Relaxed structures: Hf4ZrSnN8

A uniaxial stress strained Hf4ZrSnN8 along [010]. Positive strain is tensile. Indices refer to the conventional cell of the ordered crystal (Amm2). The atoms and the rest of the lattice relaxed, so that the only stress is the imposed one.

Hf4ZrSnN8 (Amm2), unstable to distortion according to a learned potential, relaxed in r2SCAN (VASP):
{"group": "Amm2", "cell": {"a": 10.518, "b": 3.101, "c": 10.31}, "sites": [["Hf", "4c", 0.1736, 0, 0.6298], ["Hf", "4c", 0.3185, 0, 0.3684], ["N", "2a", 0, 0, 0.5285], ["N", "2b", 0.5, 0, 0.4783], ["N", "4c", 0.1293, 0, 0.2685], ["N", "4c", 0.2397, 0, 0.995], ["N", "4c", 0.3668, 0, 0.7308], ["Sn", "2b", 0.5, 0, 0.1221], ["Zr", "2a", 0, 0, 0.886]]}

Hf4ZrSnN8 (Amm2), -2.4% uniaxial strain along [010], relaxed in r2SCAN (VASP):
{"group": "Amm2", "cell": {"a": 10.567, "b": 3.026, "c": 10.346}, "sites": [["Hf", "4c", 0.1731, 0, 0.6293], ["Hf", "4c", 0.3199, 0, 0.3692], ["N", "2a", 0, 0, 0.5291], ["N", "2b", 0.5, 0, 0.4776], ["N", "4c", 0.1289, 0, 0.2695], ["N", "4c", 0.2408, 0, 0.9953], ["N", "4c", 0.3676, 0, 0.7295], ["Sn", "2b", 0.5, 0, 0.1237], ["Zr", "2a", 0, 0, 0.8839]]}

Hf4ZrSnN8 (Amm2), -2.4% uniaxial strain along [010], relaxed in PBEsol (VASP):
{"group": "Amm2", "cell": {"a": 10.507, "b": 3.018, "c": 10.31}, "sites": [["Hf", "4c", 0.1727, 0, 0.6297], ["Hf", "4c", 0.3192, 0, 0.369], ["N", "2a", 0, 0, 0.5294], ["N", "2b", 0.5, 0, 0.4767], ["N", "4c", 0.1277, 0, 0.27], ["N", "4c", 0.2399, 0, 0.995], ["N", "4c", 0.3673, 0, 0.7292], ["Sn", "2b", 0.5, 0, 0.1236], ["Zr", "2a", 0, 0, 0.8842]]}

Hf4ZrSnN8 (Amm2), -1.2% uniaxial strain along [010], relaxed in r2SCAN (VASP):
{"group": "Amm2", "cell": {"a": 10.543, "b": 3.063, "c": 10.327}, "sites": [["Hf", "4c", 0.1733, 0, 0.6296], ["Hf", "4c", 0.3192, 0, 0.3688], ["N", "2a", 0, 0, 0.5288], ["N", "2b", 0.5, 0, 0.478], ["N", "4c", 0.1291, 0, 0.269], ["N", "4c", 0.2402, 0, 0.9951], ["N", "4c", 0.3672, 0, 0.7302], ["Sn", "2b", 0.5, 0, 0.123], ["Zr", "2a", 0, 0, 0.8849]]}

Hf4ZrSnN8 (Amm2), -1.2% uniaxial strain along [010], relaxed in PBEsol (VASP):
{"group": "Amm2", "cell": {"a": 10.484, "b": 3.055, "c": 10.289}, "sites": [["Hf", "4c", 0.1729, 0, 0.6299], ["Hf", "4c", 0.3185, 0, 0.3687], ["N", "2a", 0, 0, 0.5289], ["N", "2b", 0.5, 0, 0.4772], ["N", "4c", 0.1278, 0, 0.2693], ["N", "4c", 0.2394, 0, 0.9949], ["N", "4c", 0.3669, 0, 0.73], ["Sn", "2b", 0.5, 0, 0.123], ["Zr", "2a", 0, 0, 0.8851]]}

Hf4ZrSnN8 (Amm2), +1.2% uniaxial strain along [010], relaxed in r2SCAN (VASP):
{"group": "Amm2", "cell": {"a": 10.494, "b": 3.138, "c": 10.296}, "sites": [["Hf", "4c", 0.1738, 0, 0.6301], ["Hf", "4c", 0.3178, 0, 0.3679], ["N", "2a", 0, 0, 0.5283], ["N", "2b", 0.5, 0, 0.4787], ["N", "4c", 0.1296, 0, 0.268], ["N", "4c", 0.239, 0, 0.9948], ["N", "4c", 0.3663, 0, 0.7315], ["Sn", "2b", 0.5, 0, 0.1212], ["Zr", "2a", 0, 0, 0.8873]]}

Hf4ZrSnN8 (Amm2), +1.2% uniaxial strain along [010], relaxed in PBEsol (VASP):
{"group": "Amm2", "cell": {"a": 10.433, "b": 3.129, "c": 10.253}, "sites": [["Hf", "4c", 0.1734, 0, 0.6304], ["Hf", "4c", 0.3172, 0, 0.3679], ["N", "2a", 0, 0, 0.5282], ["N", "2b", 0.5, 0, 0.478], ["N", "4c", 0.1282, 0, 0.2682], ["N", "4c", 0.2383, 0, 0.9946], ["N", "4c", 0.3662, 0, 0.7316], ["Sn", "2b", 0.5, 0, 0.1214], ["Zr", "2a", 0, 0, 0.8872]]}

Hf4ZrSnN8 (Amm2), +2.4% uniaxial strain along [010], relaxed in r2SCAN (VASP):
{"group": "Amm2", "cell": {"a": 10.468, "b": 3.175, "c": 10.283}, "sites": [["Hf", "4c", 0.174, 0, 0.6305], ["Hf", "4c", 0.3171, 0, 0.3674], ["N", "2a", 0, 0, 0.5281], ["N", "2b", 0.5, 0, 0.4789], ["N", "4c", 0.1298, 0, 0.2674], ["N", "4c", 0.2383, 0, 0.9946], ["N", "4c", 0.3658, 0, 0.7321], ["Sn", "2b", 0.5, 0, 0.1202], ["Zr", "2a", 0, 0, 0.8887]]}

Hf4ZrSnN8 (Amm2), +2.4% uniaxial strain along [010], relaxed in PBEsol (VASP):
{"group": "Amm2", "cell": {"a": 10.407, "b": 3.166, "c": 10.239}, "sites": [["Hf", "4c", 0.1736, 0, 0.6306], ["Hf", "4c", 0.3166, 0, 0.3674], ["N", "2a", 0, 0, 0.5278], ["N", "2b", 0.5, 0, 0.4783], ["N", "4c", 0.1284, 0, 0.2675], ["N", "4c", 0.2376, 0, 0.9945], ["N", "4c", 0.3657, 0, 0.7323], ["Sn", "2b", 0.5, 0, 0.1206], ["Zr", "2a", 0, 0, 0.8884]]}

Hf4ZrSnN8 (Amm2), +2.4% uniaxial strain along [010], other dimensions held, relaxed in r2SCAN (VASP):
{"group": "Amm2", "cell": {"a": 10.519, "b": 3.175, "c": 10.31}, "sites": [["Hf", "4c", 0.1739, 0, 0.6303], ["Hf", "4c", 0.3169, 0, 0.3674], ["N", "2a", 0, 0, 0.528], ["N", "2b", 0.5, 0, 0.479], ["N", "4c", 0.13, 0, 0.2674], ["N", "4c", 0.2383, 0, 0.9947], ["N", "4c", 0.3655, 0, 0.7323], ["Sn", "2b", 0.5, 0, 0.1204], ["Zr", "2a", 0, 0, 0.8885]]}

Hf4ZrSnN8 (Amm2), +2.4% uniaxial strain along [010], other dimensions held, relaxed in PBEsol (VASP):
{"group": "Amm2", "cell": {"a": 10.459, "b": 3.166, "c": 10.27}, "sites": [["Hf", "4c", 0.1734, 0, 0.6305], ["Hf", "4c", 0.3164, 0, 0.3674], ["N", "2a", 0, 0, 0.5278], ["N", "2b", 0.5, 0, 0.4784], ["N", "4c", 0.1286, 0, 0.2676], ["N", "4c", 0.2376, 0, 0.9945], ["N", "4c", 0.3653, 0, 0.7325], ["Sn", "2b", 0.5, 0, 0.1207], ["Zr", "2a", 0, 0, 0.8882]]}
